Relaxed structures: NiAl2O4

In NiAl2O4, one Al atom in 8 was replaced by Li, P or Cu. All runs used one cell of 28 atoms, in which the atoms and the lattice relaxed.

Li substituting for Al in NiAl2O4 (I41/amd), 1 in 8, spin-polarized, relaxed in PBEsol:
{"group": "P2/m", "cell": {"a": 5.706, "b": 5.685, "c": 8.042, "beta": 90.26}, "sites": [["Al", "1b", 0, 0.5, 0], ["Al", "1e", 0.5, 0.5, 0], ["Al", "1g", 0.5, 0, 0.5], ["Al", "4o", 0.2476, 0.2485, 0.2526], ["Li", "1c", 0, 0, 0.5], ["Ni", "2m", 0.2451, 0, 0.8721], ["Ni", "2n", 0.251, 0.5, 0.6187], ["O", "2m", 0.0348, 0, 0.2447], ["O", "2m", 0.4767, 0, 0.2594], ["O", "2n", 0.0228, 0.5, 0.2367], ["O", "2n", 0.4757, 0.5, 0.2347], ["O", "4o", 0.2507, 0.2773, 0.0117], ["O", "4o", 0.2654, 0.2345, 0.4834]]}

P substituting for Al in NiAl2O4 (I41/amd), 1 in 8, spin-polarized, relaxed in PBEsol:
28
Lattice="3.992 -0.0417 3.992 4.0842 0 -4.0842 -0.0416 8.0031 -0.0416" pbc="T T T"
O 4.974 7.271 -3.164
O 3.323 0.95 -3.14
P 5.062 0.995 -3.077
O 5.107 2.722 -3.031
Al 3.017 7.001 -3.046
O 2.902 5.137 -2.947
Ni 6.08 5.914 -2.058
O 5.125 1.041 -1.339
O 6.894 2.822 -1.244
O 1.107 5.137 -1.152
O 2.894 6.924 -1.16
Al 7.058 0.974 -1.081
Al 4.989 2.993 -1.074
Al 2.998 4.997 -1.056
O 3.103 3.069 -0.951
O 4.89 4.857 -0.96
Al 1.008 7.001 -1.037
O 7.179 7.131 -0.959
O 0.914 0.95 -0.731
Ni 7.993 4.039 -0.146
Ni 4.086 0.064 0.032
O 4.866 3.046 0.812
O 3.094 4.857 0.836
Al 2.98 2.993 0.935
Al 4.994 4.976 0.94
O 2.715 1.041 1.071
O 5.123 6.906 1.069
Ni 5.944 1.886 1.89

Cu substituting for Al in NiAl2O4 (I41/amd), 1 in 8, spin-polarized, relaxed in PBEsol:
{"group": "P2/m", "cell": {"a": 5.733, "b": 5.693, "c": 8.101, "beta": 90.86}, "sites": [["Al", "1b", 0, 0.5, 0], ["Al", "1e", 0.5, 0.5, 0], ["Al", "1g", 0.5, 0, 0.5], ["Al", "4o", 0.252, 0.2503, 0.2491], ["Cu", "1c", 0, 0, 0.5], ["Ni", "2m", 0.249, 0, 0.8735], ["Ni", "2n", 0.2457, 0.5, 0.623], ["O", "2m", 0.035, 0, 0.2462], ["O", "2m", 0.4758, 0, 0.2629], ["O", "2n", 0.0282, 0.5, 0.2349], ["O", "2n", 0.4769, 0.5, 0.2343], ["O", "4o", 0.2508, 0.2775, 0.0123], ["O", "4o", 0.2646, 0.234, 0.4822]]}
